Relaxed structures: AuAl

In AuAl, every Au atom was replaced by Cu, Pd or Ag. Each began in the structure of AuAl, and the atoms and the lattice relaxed within its symmetry.

AuAl (Cmcm), relaxed in r2SCAN (VASP):
{"group": "Cmcm", "cell": {"a": 3.194, "b": 10.298, "c": 4.094}, "sites": [["Al", "4c", 0, 0.3453, 0.75], ["Au", "4c", 0, 0.0962, 0.75]]}

AuAl (Cmcm), relaxed in PBEsol (GPAW):
{"group": "Cmcm", "cell": {"a": 3.178, "b": 10.245, "c": 4.123}, "sites": [["Al", "4c", 0, 0.3465, 0.75], ["Au", "4c", 0, 0.0952, 0.75]]}

AuAl (Cmcm), relaxed in SG4 (VASP):
{"group": "Cmcm", "cell": {"a": 3.124, "b": 10.186, "c": 4.144}, "sites": [["Al", "4c", 0, 0.3458, 0.75], ["Au", "4c", 0, 0.0935, 0.75]]}

CuAl (Cmcm), relaxed in r2SCAN (VASP):
{"group": "Cmcm", "cell": {"a": 2.821, "b": 9.431, "c": 3.998}, "sites": [["Al", "4c", 0, 0.3397, 0.75], ["Cu", "4c", 0, 0.0752, 0.75]]}

CuAl (Cmcm), relaxed in PBEsol (GPAW):
{"group": "Cmcm", "cell": {"a": 2.855, "b": 9.424, "c": 3.991}, "sites": [["Al", "4c", 0, 0.3415, 0.75], ["Cu", "4c", 0, 0.0762, 0.75]]}

CuAl (Cmcm), relaxed in SG4 (VASP):
{"group": "Cmcm", "cell": {"a": 2.837, "b": 9.425, "c": 3.993}, "sites": [["Al", "4c", 0, 0.3409, 0.75], ["Cu", "4c", 0, 0.0756, 0.75]]}

PdAl (Cmcm), unstable to distortion according to a learned potential, relaxed in r2SCAN (VASP):
{"group": "Cmcm", "cell": {"a": 2.796, "b": 10.062, "c": 4.205}, "sites": [["Al", "4c", 0, 0.3441, 0.75], ["Pd", "4c", 0, 0.0894, 0.75]]}

PdAl (Cmcm), unstable to distortion according to a learned potential, relaxed in SG4 (VASP):
{"group": "Cmcm", "cell": {"a": 2.79, "b": 9.925, "c": 4.228}, "sites": [["Al", "4c", 0, 0.3478, 0.75], ["Pd", "4c", 0, 0.0893, 0.75]]}

AgAl (Cmcm), unstable to distortion according to a learned potential, relaxed in r2SCAN (VASP) (doubtful):
{"group": "Cmcm", "cell": {"a": 2.984, "b": 10.445, "c": 4.29}, "sites": [["Ag", "4c", 0, 0.0831, 0.75], ["Al", "4c", 0, 0.3341, 0.75]]}

AgAl (Cmcm), unstable to distortion according to a learned potential, relaxed in PBEsol (GPAW):
{"group": "Cmcm", "cell": {"a": 3.011, "b": 10.278, "c": 4.283}, "sites": [["Ag", "4c", 0, 0.0842, 0.75], ["Al", "4c", 0, 0.339, 0.75]]}

AgAl (Cmcm), unstable to distortion according to a learned potential, relaxed in SG4 (VASP):
{"group": "Cmcm", "cell": {"a": 2.989, "b": 10.286, "c": 4.292}, "sites": [["Ag", "4c", 0, 0.0832, 0.75], ["Al", "4c", 0, 0.3378, 0.75]]}

PdAl (Cmcm), held on the lattice of AuAl, relaxed in r2SCAN (VASP):
{"group": "Cmcm", "cell": {"a": 3.194, "b": 10.297, "c": 4.095}, "sites": [["Al", "4c", 0, 0.3451, 0.75], ["Pd", "4c", 0, 0.0918, 0.75]]}

PdAl (Cmcm), held on the lattice of AuAl, relaxed in PBEsol (GPAW):
{"group": "Cmcm", "cell": {"a": 3.178, "b": 10.246, "c": 4.123}, "sites": [["Al", "4c", 0, 0.3518, 0.75], ["Pd", "4c", 0, 0.0922, 0.75]]}

PdAl (Cmcm), held on the lattice of AuAl, relaxed in SG4 (VASP):
{"group": "Cmcm", "cell": {"a": 3.124, "b": 10.186, "c": 4.144}, "sites": [["Al", "4c", 0, 0.3517, 0.75], ["Pd", "4c", 0, 0.0914, 0.75]]}
